Relaxed structures: Zn2Ga

In Zn2Ga, every Ga atom was replaced by Al or Si. Each began in the structure of Zn2Ga, and the atoms and the lattice relaxed within its symmetry.

Zn2Ga (P-3m1), relaxed in r2SCAN (our DFT code):
{"group": "P-3m1", "cell": {"a": 2.908, "c": 6.313}, "sites": [["Ga", "1a", 0, 0, 0], ["Zn", "2d", "1/3", "2/3", 0.3388]]}

Zn2Ga (P-3m1), relaxed in PBEsol (our DFT code):
{"group": "P-3m1", "cell": {"a": 2.894, "c": 6.302}, "sites": [["Ga", "1a", 0, 0, 0], ["Zn", "2d", "1/3", "2/3", 0.3392]]}

Zn2Ga (P-3m1), relaxed in LDA (Quantum ESPRESSO):
{"group": "P-3m1", "cell": {"a": 2.861, "c": 6.194}, "sites": [["Ga", "1a", 0, 0, 0], ["Zn", "2d", "1/3", "2/3", 0.3396]]}

Zn2Ga (P-3m1), relaxed in rSCAN (VASP):
{"group": "P-3m1", "cell": {"a": 2.908, "c": 6.306}, "sites": [["Ga", "1a", 0, 0, 0], ["Zn", "2d", "1/3", "2/3", 0.3386]]}

Zn2Ga (P-3m1), relaxed in r2SCAN-L (VASP):
{"group": "P-3m1", "cell": {"a": 2.943, "c": 6.311}, "sites": [["Ga", "1a", 0, 0, 0], ["Zn", "2d", "1/3", "2/3", 0.339]]}

Zn2Al (P-3m1), relaxed in r2SCAN (our DFT code):
{"group": "P-3m1", "cell": {"a": 2.864, "c": 6.336}, "sites": [["Al", "1a", 0, 0, 0], ["Zn", "2d", "1/3", "2/3", 0.3369]]}

Zn2Al (P-3m1), relaxed in PBEsol (our DFT code):
{"group": "P-3m1", "cell": {"a": 2.864, "c": 6.307}, "sites": [["Al", "1a", 0, 0, 0], ["Zn", "2d", "1/3", "2/3", 0.3376]]}

Zn2Al (P-3m1), relaxed in LDA (Quantum ESPRESSO):
{"group": "P-3m1", "cell": {"a": 2.833, "c": 6.213}, "sites": [["Al", "1a", 0, 0, 0], ["Zn", "2d", "1/3", "2/3", 0.3382]]}

Zn2Al (P-3m1), relaxed in rSCAN (VASP):
{"group": "P-3m1", "cell": {"a": 2.866, "c": 6.328}, "sites": [["Al", "1a", 0, 0, 0], ["Zn", "2d", "1/3", "2/3", 0.3367]]}

Zn2Al (P-3m1), relaxed in r2SCAN-L (VASP):
{"group": "P-3m1", "cell": {"a": 2.87, "c": 6.336}, "sites": [["Al", "1a", 0, 0, 0], ["Zn", "2d", "1/3", "2/3", 0.3366]]}

Zn2Si (P-3m1), unstable to distortion according to a learned potential, relaxed in PBEsol (our DFT code):
{"group": "P-3m1", "cell": {"a": 2.689, "c": 6.848}, "sites": [["Si", "1a", 0, 0, 0], ["Zn", "2d", "1/3", "2/3", 0.3341]]}

Zn2Si (P-3m1), unstable to distortion according to a learned potential, relaxed in LDA (Quantum ESPRESSO):
{"group": "P-3m1", "cell": {"a": 2.627, "c": 6.957}, "sites": [["Si", "1a", 0, 0, 0], ["Zn", "2d", "1/3", "2/3", 0.3362]]}

Zn2Si (P-3m1), unstable to distortion according to a learned potential, relaxed in rSCAN (VASP):
{"group": "P-3m1", "cell": {"a": 2.694, "c": 6.894}, "sites": [["Si", "1a", 0, 0, 0], ["Zn", "2d", "1/3", "2/3", 0.3329]]}

Zn2Si (P-3m1), held on the lattice of Zn2Ga, relaxed in r2SCAN (our DFT code):
{"group": "P-3m1", "cell": {"a": 2.908, "c": 6.311}, "sites": [["Si", "1a", 0, 0, 0], ["Zn", "2d", "1/3", "2/3", 0.3332]]}

Zn2Si (P-3m1), held on the lattice of Zn2Ga, relaxed in PBEsol (our DFT code):
{"group": "P-3m1", "cell": {"a": 2.894, "c": 6.301}, "sites": [["Si", "1a", 0, 0, 0], ["Zn", "2d", "1/3", "2/3", 0.3338]]}

Zn2Si (P-3m1), held on the lattice of Zn2Ga, relaxed in LDA (Quantum ESPRESSO):
{"group": "P-3m1", "cell": {"a": 2.861, "c": 6.194}, "sites": [["Si", "1a", 0, 0, 0], ["Zn", "2d", "1/3", "2/3", 0.3351]]}

Zn2Si (P-3m1), held on the lattice of Zn2Ga, relaxed in rSCAN (VASP):
{"group": "P-3m1", "cell": {"a": 2.906, "c": 6.307}, "sites": [["Si", "1a", 0, 0, 0], ["Zn", "2d", "1/3", "2/3", 0.3334]]}

Zn2Si (P-3m1), held on the lattice of Zn2Ga, relaxed in r2SCAN-L (VASP):
{"group": "P-3m1", "cell": {"a": 2.943, "c": 6.311}, "sites": [["Si", "1a", 0, 0, 0], ["Zn", "2d", "1/3", "2/3", 0.3318]]}
